Relaxed structures: Mg2WO5

In Mg2WO5, every W atom was replaced by Mo or Te. Each began in the structure of Mg2WO5, and the atoms and the lattice relaxed within its symmetry.

Mg2WO5 (Cmcm), relaxed in rMS-RPBEl (VASP):
{"group": "Cmcm", "cell": {"a": 3.836, "b": 10.244, "c": 10.133}, "sites": [["Mg", "8f", 0, 0.1429, 0.5571], ["O", "4c", 0, 0.289, 0.75], ["O", "8f", 0, 0.0439, 0.1243], ["O", "8f", 0, 0.2978, 0.0964], ["W", "4c", 0, 0.1752, 0.25]]}

Mg2MoO5 (Cmcm), relaxed in r2SCAN+D3(BJ)-ATM (our DFT code):
{"group": "Cmcm", "cell": {"a": 3.823, "b": 9.949, "c": 9.882}, "sites": [["Mg", "8f", 0, 0.1445, 0.5603], ["Mo", "4c", 0, 0.1813, 0.25], ["O", "4c", 0, 0.2759, 0.75], ["O", "8f", 0, 0.0463, 0.125], ["O", "8f", 0, 0.302, 0.0921]]}

Mg2MoO5 (Cmcm), relaxed in rMS-RPBEl (VASP):
{"group": "Cmcm", "cell": {"a": 3.852, "b": 10.167, "c": 10.034}, "sites": [["Mg", "8f", 0, 0.1453, 0.56], ["Mo", "4c", 0, 0.1773, 0.25], ["O", "4c", 0, 0.2824, 0.75], ["O", "8f", 0, 0.0454, 0.1252], ["O", "8f", 0, 0.2993, 0.0944]]}

Mg2TeO5 (Cmcm), relaxed in PBEsol (our DFT code):
{"group": "Cmcm", "cell": {"a": 3.9, "b": 10.198, "c": 9.895}, "sites": [["Mg", "8f", 0, 0.1397, 0.5676], ["O", "4c", 0, 0.2733, 0.75], ["O", "8f", 0, 0.0505, 0.1158], ["O", "8f", 0, 0.3034, 0.1001], ["Te", "4c", 0, 0.1794, 0.25]]}

Mg2TeO5 (Cmcm), relaxed in r2SCAN+D3(BJ)-ATM (our DFT code):
{"group": "Cmcm", "cell": {"a": 3.868, "b": 10.126, "c": 9.87}, "sites": [["Mg", "8f", 0, 0.1384, 0.5671], ["O", "4c", 0, 0.2751, 0.75], ["O", "8f", 0, 0.0512, 0.1166], ["O", "8f", 0, 0.3044, 0.1007], ["Te", "4c", 0, 0.1804, 0.25]]}

Mg2TeO5 (Cmcm), relaxed in rMS-RPBEl (VASP):
{"group": "Cmcm", "cell": {"a": 3.934, "b": 10.314, "c": 9.993}, "sites": [["Mg", "8f", 0, 0.1387, 0.5681], ["O", "4c", 0, 0.2737, 0.75], ["O", "8f", 0, 0.0519, 0.1161], ["O", "8f", 0, 0.304, 0.1011], ["Te", "4c", 0, 0.1802, 0.25]]}
